BaCrF5 (P212121)

The starting structure is Materials Project mp-541031.

VASP relaxed the atoms and the lattice in PBE+U, with PBE PAW potentials (F, Cr_pv, Ba_sv_GW), a 520 eV cutoff, Gaussian smearing of 0.05 eV, U = 3.7 eV on Cr d and 5×4×2 k-points along the computed cell's own vectors. r2SCAN was run once at that geometry, with no U, from the same starting spins. Its potential for Cr has the 3p shell in the core. The spins are collinear and spin–orbit coupling is left out, so no moment has an orbital part. An atom's moment is the part within a sphere round it, so the atoms' moments needn't add up to the cell's. In a test, such moments on V to Ni lay typically 0.2 to 0.4 μB from measured ordered moments. In a test, a search of spin orders like the one below ended with antiparallel spins for three in four known antiferromagnets, and with parallel ones for seven in eight ferromagnets.

Computing times, on virtual CPUs of a shared server
Method | k-points | Work | Runs | Total CPU time
PBE+U (VASP) | 5×4×2 | 1 cell of 28 atoms, relaxed | 4 | 5.7 h
r2SCAN (VASP) | 5×4×2 | 1 cell of 28 atoms, fixed geometry | 1 | 3.8 h
A total includes any relaxation, mostly from another method's geometry, and further runs for band edges, spin states, other properties or references, whose cells and meshes can differ.

The PBE+U formation energy is against the pure elements, each relaxed by the same method but with no U on Cr. It includes the fitted corrections of Wang et al. (2021) that the Materials Project uses: −0.462 eV for each F and −1.999 eV for each Cr. In a test on known compounds, such values lay typically 0.05 eV per atom from measured enthalpies, and over 0.18 in one case of ten. It doesn't show whether the crystal is stable against other compounds.

Property | Method and value
Net spin moment of the 28-atom cell | PBE+U gives 12.00 μB, r2SCAN gives 12.00 μB
Formation energy | PBE+U gives −3.602 eV/atom
Volume | PBE+U gives 15.17 Å³ per atom

In PBE+U the state given has parallel spins, and a gap at the computed k-points. Its spins started with sizes of 4 μB on Cr. The crystal was first relaxed from a start with parallel spins, and two other patterns of signs were then tried at that geometry. The first state is the one given. The nearest other had antiparallel spins that cancel, and lay within 1 meV per atom of Cr of it, above or below. So small a difference leaves the true order open. The relaxation kept the symmetry of the atoms and their starting spins. Any distortions of under 0.02 Å were then averaged out.

The crystal is orthorhombic, P212121 (No. 19), with a = 5.187 Å, b = 5.805 Å, c = 14.104 Å. These and the sites are of the conventional cell, and the computed one has 28 atoms.

Element | Site | Position | Spin moment in PBE+U (μB) | Spin moment in r2SCAN (μB)
F | 4a | 0.0422, 0.1135, 0.0229 | 0.00 | 0.02
F | 4a | 0.3716, 0.0490, 0.1718 | 0.00 | 0.01
F | 4a | 0.3185, 0.5866, 0.1542 | 0.00 | 0.02
F | 4a | 0.0864, 0.3549, 0.3203 | 0.00 | 0.01
F | 4a | 0.0308, 0.1395, 0.4914 | 0.00 | 0.01
Cr | 4a | 0.3145, 0.1500, 0.5869 | 2.91 | 2.86
Ba | 4a | 0.7580, 0.3377, 0.1563 | 0.00 | 0.00

The measured lattice constant a is 4.947 Å (Holler et al., 1982), while PBE+U gives 5.187 Å. The measured lattice constant b is 5.711 Å (Holler et al., 1982), while PBE+U gives 5.805 Å. The measured lattice constant c is 13.938 Å (Holler et al., 1982), while PBE+U gives 14.104 Å.